Relaxed structures: GaAl3P2As2

The Al and Ga atoms of GaAl3P2As2 were arranged in different patterns on the sites that they share. All patterns used one cell of 16 atoms with 8 of these sites, and the atoms and the lattice relaxed.

GaAl3P2As2 (Amm2), relaxed in BEEF-vdW (VASP):
{"group": "Amm2", "cell": {"a": 3.978, "b": 7.959, "c": 11.258}, "sites": [["Al", "2b", 0.5, 0, 0.0047], ["Al", "4d", 0, 0.2492, 0.7452], ["As", "2a", 0, 0, 0.3738], ["As", "2a", 0, 0, 0.8752], ["Ga", "2b", 0.5, 0, 0.5047], ["P", "4e", 0.5, 0.2489, 0.1257]]}

GaAl3P2As2 (Cmm2), relaxed in BEEF-vdW (VASP):
{"group": "Cmm2", "cell": {"a": 7.954, "b": 7.959, "c": 5.631}, "sites": [["Al", "2a", 0, 0, 0.0105], ["Al", "4c", 0.25, 0.25, 0.4905], ["As", "4d", 0.2483, 0, 0.7489], ["Ga", "2b", 0, 0.5, 0.0086], ["P", "4e", 0, 0.249, 0.2514]]}

GaAl3P2As2 (C2), relaxed in HSE06 (VASP):
{"group": "C2", "cell": {"a": 11.141, "b": 11.139, "c": 7.879, "beta": 134.99}, "sites": [["Al", "4c", 0.0045, 0.7502, 0.7586], ["Al", "4c", 0.0045, 0.2499, 0.7594], ["Al", "4c", 0.2459, 0.4999, 0.2414], ["As", "2b", 0, 0.3741, 0.5], ["As", "2b", 0, 0.8751, 0.5], ["As", "4c", 0.25, 0.6256, 0.499], ["Ga", "4c", 0.2462, 0.0001, 0.2428], ["P", "2a", 0, 0.3752, 0], ["P", "2a", 0, 0.875, 0], ["P", "4c", 0.25, 0.6251, 0]]}

GaAl3P2As2 (C2), relaxed in PBEsol (VASP):
{"group": "C2", "cell": {"a": 11.136, "b": 11.134, "c": 7.876, "beta": 134.99}, "sites": [["Al", "4c", 0.0048, 0.7501, 0.7591], ["Al", "4c", 0.2447, 0.0003, 0.2399], ["Al", "4c", 0.2457, 0.4998, 0.2409], ["As", "2b", 0, 0.3758, 0.5], ["As", "2b", 0, 0.875, 0.5], ["As", "4c", 0.2494, 0.6247, 0.4993], ["Ga", "4c", 0.0034, 0.2501, 0.7573], ["P", "2a", 0, 0.3745, 0], ["P", "2a", 0, 0.8749, 0], ["P", "4c", 0.2493, 0.1254, 0.9992]]}

GaAl3P2As2 (C2), relaxed in r2SCAN (VASP):
{"group": "C2", "cell": {"a": 11.138, "b": 11.135, "c": 7.878, "beta": 134.98}, "sites": [["Al", "4c", 0.0045, 0.9992, 0.2584], ["Al", "4c", 0.0045, 0.4988, 0.2595], ["Al", "4c", 0.2459, 0.7488, 0.7415], ["As", "2a", 0, 0.124, 0], ["As", "2a", 0, 0.6231, 0], ["As", "4c", 0.25, 0.8745, 0.9991], ["Ga", "4c", 0.2462, 0.2491, 0.7428], ["P", "2b", 0, 0.124, 0.5], ["P", "2b", 0, 0.6241, 0.5], ["P", "4c", 0.25, 0.874, 0.5]]}

GaAl3P2As2 (C2), relaxed in BEEF-vdW (VASP):
{"group": "C2", "cell": {"a": 11.254, "b": 11.249, "c": 7.961, "beta": 134.97}, "sites": [["Al", "4c", 0.005, 0.7501, 0.7594], ["Al", "4c", 0.005, 0.2499, 0.7605], ["Al", "4c", 0.2455, 0.4998, 0.2408], ["As", "2b", 0, 0.3736, 0.5], ["As", "2b", 0, 0.8749, 0.5], ["As", "4c", 0.2499, 0.1258, 0.5012], ["Ga", "4c", 0.2455, 0.0002, 0.2411], ["P", "2a", 0, 0.3752, 0], ["P", "2a", 0, 0.8741, 0], ["P", "4c", 0.2499, 0.1255, 0.9986]]}
